Relaxed structures: Zr2Pd2InSb

In Zr2Pd2InSb, a fraction x of the Sb atoms was replaced by Bi. Every composition used one cell of 12 atoms with 2 of these sites, and the atoms and the lattice relaxed.

Zr2Pd2InSb (I-42d), relaxed in PBEsol (VASP):
{"group": "I-42d", "cell": {"a": 6.303, "c": 12.652}, "sites": [["In", "4a", 0, 0, 0], ["Pd", "8d", 0.2433, 0.75, 0.625], ["Sb", "4b", 0, 0, 0.5], ["Zr", "8c", 0, 0, 0.2457]]}

Zr4Pd4In2BiSb (I-4), relaxed in PBEsol (VASP):
{"group": "I-4", "cell": {"a": 6.335, "c": 12.708}, "sites": [["Bi", "2d", 0, 0.5, 0.75], ["In", "2a", 0, 0, 0], ["In", "2c", 0, 0.5, 0.25], ["Pd", "8g", 0.2454, 0.2476, 0.377], ["Sb", "2b", 0, 0, 0.5], ["Zr", "4e", 0, 0, 0.2456], ["Zr", "4f", 0, 0.5, 0.0046]]}

Zr4Pd4In2BiSb (I-4), relaxed in r2SCAN (VASP):
{"group": "I-4", "cell": {"a": 6.386, "c": 12.821}, "sites": [["Bi", "2d", 0, 0.5, 0.75], ["In", "2a", 0, 0, 0], ["In", "2c", 0, 0.5, 0.25], ["Pd", "8g", 0.2453, 0.248, 0.377], ["Sb", "2b", 0, 0, 0.5], ["Zr", "4e", 0, 0, 0.2453], ["Zr", "4f", 0, 0.5, 0.005]]}

Zr2Pd2InBi (I-42d), relaxed in HSE06 (VASP):
{"group": "I-42d", "cell": {"a": 6.392, "c": 12.836}, "sites": [["Bi", "4b", 0, 0, 0.5], ["In", "4a", 0, 0, 0], ["Pd", "8d", 0.2487, 0.75, 0.125], ["Zr", "8c", 0, 0, 0.2447]]}
